Relaxed structures: LiRuNiGa

In LiRuNiGa, every Ru atom was replaced by Rh or Pt. Each began in the structure of LiRuNiGa, and the atoms and the lattice relaxed within its symmetry.

LiRuNiGa (F-43m), relaxed in PBEsol (GPAW):
{"group": "F-43m", "cell": {"a": 5.776}, "sites": [["Ga", "4b", 0, 0, 0.5], ["Li", "4a", 0, 0, 0], ["Ni", "4c", 0.25, 0.25, 0.25], ["Ru", "4d", 0.25, 0.25, 0.75]]}

LiRuNiGa (F-43m), relaxed in LDA (VASP):
{"group": "F-43m", "cell": {"a": 5.704}, "sites": [["Ga", "4b", 0, 0, 0.5], ["Li", "4a", 0, 0, 0], ["Ni", "4c", 0.25, 0.25, 0.25], ["Ru", "4d", 0.25, 0.25, 0.75]]}

LiRuNiGa (F-43m), relaxed in TM (VASP):
{"group": "F-43m", "cell": {"a": 5.765}, "sites": [["Ga", "4b", 0, 0, 0.5], ["Li", "4a", 0, 0, 0], ["Ni", "4c", 0.25, 0.25, 0.25], ["Ru", "4d", 0.25, 0.25, 0.75]]}

LiRuNiGa (F-43m), relaxed in HSE06 (VASP):
{"group": "F-43m", "cell": {"a": 5.773}, "sites": [["Ga", "4b", 0, 0, 0.5], ["Li", "4a", 0, 0, 0], ["Ni", "4c", 0.25, 0.25, 0.25], ["Ru", "4d", 0.25, 0.25, 0.75]]}

LiRhNiGa (F-43m), relaxed in LDA (VASP):
{"group": "F-43m", "cell": {"a": 5.692}, "sites": [["Ga", "4b", 0, 0, 0.5], ["Li", "4a", 0, 0, 0], ["Ni", "4c", 0.25, 0.25, 0.25], ["Rh", "4d", 0.25, 0.25, 0.75]]}

LiRhNiGa (F-43m), relaxed in r2SCAN (GPAW):
{"group": "F-43m", "cell": {"a": 5.782}, "sites": [["Ga", "4b", 0, 0, 0.5], ["Li", "4a", 0, 0, 0], ["Ni", "4c", 0.25, 0.25, 0.25], ["Rh", "4d", 0.25, 0.25, 0.75]]}

LiRhNiGa (F-43m), relaxed in TM (VASP):
{"group": "F-43m", "cell": {"a": 5.755}, "sites": [["Ga", "4b", 0, 0, 0.5], ["Li", "4a", 0, 0, 0], ["Ni", "4c", 0.25, 0.25, 0.25], ["Rh", "4d", 0.25, 0.25, 0.75]]}

LiPtNiGa (F-43m), unstable to distortion according to a learned potential, relaxed in LDA (VASP):
{"group": "F-43m", "cell": {"a": 5.767}, "sites": [["Ga", "4b", 0, 0, 0.5], ["Li", "4a", 0, 0, 0], ["Ni", "4c", 0.25, 0.25, 0.25], ["Pt", "4d", 0.25, 0.25, 0.75]]}

LiPtNiGa (F-43m), unstable to distortion according to a learned potential, relaxed in r2SCAN (GPAW):
{"group": "F-43m", "cell": {"a": 5.851}, "sites": [["Ga", "4b", 0, 0, 0.5], ["Li", "4a", 0, 0, 0], ["Ni", "4c", 0.25, 0.25, 0.25], ["Pt", "4d", 0.25, 0.25, 0.75]]}

LiPtNiGa (F-43m), unstable to distortion according to a learned potential, relaxed in TM (VASP):
{"group": "F-43m", "cell": {"a": 5.808}, "sites": [["Ga", "4b", 0, 0, 0.5], ["Li", "4a", 0, 0, 0], ["Ni", "4c", 0.25, 0.25, 0.25], ["Pt", "4d", 0.25, 0.25, 0.75]]}

LiPtNiGa (F-43m), unstable to distortion according to a learned potential, relaxed in HSE06 (VASP):
{"group": "F-43m", "cell": {"a": 5.847}, "sites": [["Ga", "4b", 0, 0, 0.5], ["Li", "4a", 0, 0, 0], ["Ni", "4c", 0.25, 0.25, 0.25], ["Pt", "4d", 0.25, 0.25, 0.75]]}
